Relaxed structures: AlMoCN

One point defect at a time was put into AlMoCN: C vacancy; Mo-on-Al antisite. The perfect cell has 36 atoms. Its lattice was held, and the atoms relaxed.

AlMoCN (P3m1), relaxed in r2SCAN (VASP):
{"group": "P3m1", "cell": {"a": 3.121, "c": 5.607}, "sites": [["Al", "1a", 0, 0, 0.9917], ["C", "1a", 0, 0, 0.3547], ["Mo", "1c", "2/3", "1/3", 0.5148], ["N", "1c", "2/3", "1/3", 0.8885]]}

AlMoCN (P3m1), relaxed in PBEsol (VASP):
{"group": "P3m1", "cell": {"a": 3.107, "c": 5.602}, "sites": [["Al", "1a", 0, 0, 0.9922], ["C", "1a", 0, 0, 0.3551], ["Mo", "1c", "2/3", "1/3", 0.5167], ["N", "1c", "2/3", "1/3", 0.8856]]}

A neutral C vacancy in AlMoCN (P3m1), 36-atom cell, relaxed in r2SCAN (VASP):
{"group": "R3m", "cell": {"a": 9.364, "c": 16.82}, "sites": [["Al", "3a", 0, 0, 0.006], ["Al", "3a", 0, 0, 0.3353], ["Al", "3a", 0, 0, 0.6662], ["Al", "18c", 0.0016, 0.3344, 0.0022], ["C", "3a", 0, 0, 0.5418], ["C", "3a", 0, 0, 0.8872], ["C", "18c", 0.0007, 0.3246, 0.2141], ["Mo", "9b", 0.0963, 0.1926, 0.1619], ["Mo", "9b", 0.0975, 0.5488, 0.1643], ["Mo", "9b", 0.1076, 0.2153, 0.8268], ["N", "9b", 0.1092, 0.5546, 0.7063], ["N", "9b", 0.1108, 0.2217, 0.7015], ["N", "9b", 0.111, 0.222, 0.3732]]}

A neutral C vacancy in AlMoCN (P3m1), 36-atom cell, relaxed in PBEsol (VASP):
{"group": "R3m", "cell": {"a": 9.32, "c": 16.807}, "sites": [["Al", "3a", 0, 0, 0.0055], ["Al", "3a", 0, 0, 0.332], ["Al", "3a", 0, 0, 0.666], ["Al", "18c", 0.0013, 0.3345, 0.0023], ["C", "3a", 0, 0, 0.5421], ["C", "3a", 0, 0, 0.8864], ["C", "18c", 0.0014, 0.3255, 0.2141], ["Mo", "9b", 0.0974, 0.1949, 0.1612], ["Mo", "9b", 0.099, 0.5495, 0.1632], ["Mo", "9b", 0.1085, 0.2169, 0.8268], ["N", "9b", 0.1091, 0.5546, 0.7073], ["N", "9b", 0.1106, 0.2212, 0.3737], ["N", "9b", 0.1107, 0.2214, 0.7031]]}

A neutral Mo-on-Al antisite in AlMoCN (P3m1), 36-atom cell, relaxed in r2SCAN (VASP):
{"group": "R3m", "cell": {"a": 9.364, "c": 16.82}, "sites": [["Al", "3a", 0, 0, 0.0031], ["Al", "3a", 0, 0, 0.6721], ["Al", "18c", 0.0051, 0.3335, 0.6655], ["C", "3a", 0, 0, 0.2294], ["C", "3a", 0, 0, 0.5531], ["C", "3a", 0, 0, 0.8808], ["C", "18c", 0.0034, 0.3339, 0.2122], ["Mo", "3a", 0, 0, 0.3658], ["Mo", "9b", 0.1038, 0.2076, 0.16], ["Mo", "9b", 0.1066, 0.5533, 0.4958], ["Mo", "9b", 0.1086, 0.2171, 0.4942], ["N", "9b", 0.0917, 0.5458, 0.0382], ["N", "9b", 0.1098, 0.5549, 0.3706], ["N", "9b", 0.1099, 0.555, 0.7015]]}

A neutral Mo-on-Al antisite in AlMoCN (P3m1), 36-atom cell, relaxed in PBEsol (VASP):
{"group": "R3m", "cell": {"a": 9.32, "c": 16.807}, "sites": [["Al", "3a", 0, 0, 0.0032], ["Al", "3a", 0, 0, 0.6714], ["Al", "18c", 0.0053, 0.3341, 0.6654], ["C", "3a", 0, 0, 0.2304], ["C", "3a", 0, 0, 0.5521], ["C", "3a", 0, 0, 0.8812], ["C", "18c", 0.003, 0.3334, 0.2122], ["Mo", "3a", 0, 0, 0.3624], ["Mo", "9b", 0.1042, 0.2085, 0.1602], ["Mo", "9b", 0.1084, 0.5542, 0.4948], ["Mo", "9b", 0.109, 0.2181, 0.4933], ["N", "9b", 0.0927, 0.5463, 0.0386], ["N", "9b", 0.1099, 0.5549, 0.3715], ["N", "9b", 0.1102, 0.5551, 0.7033]]}
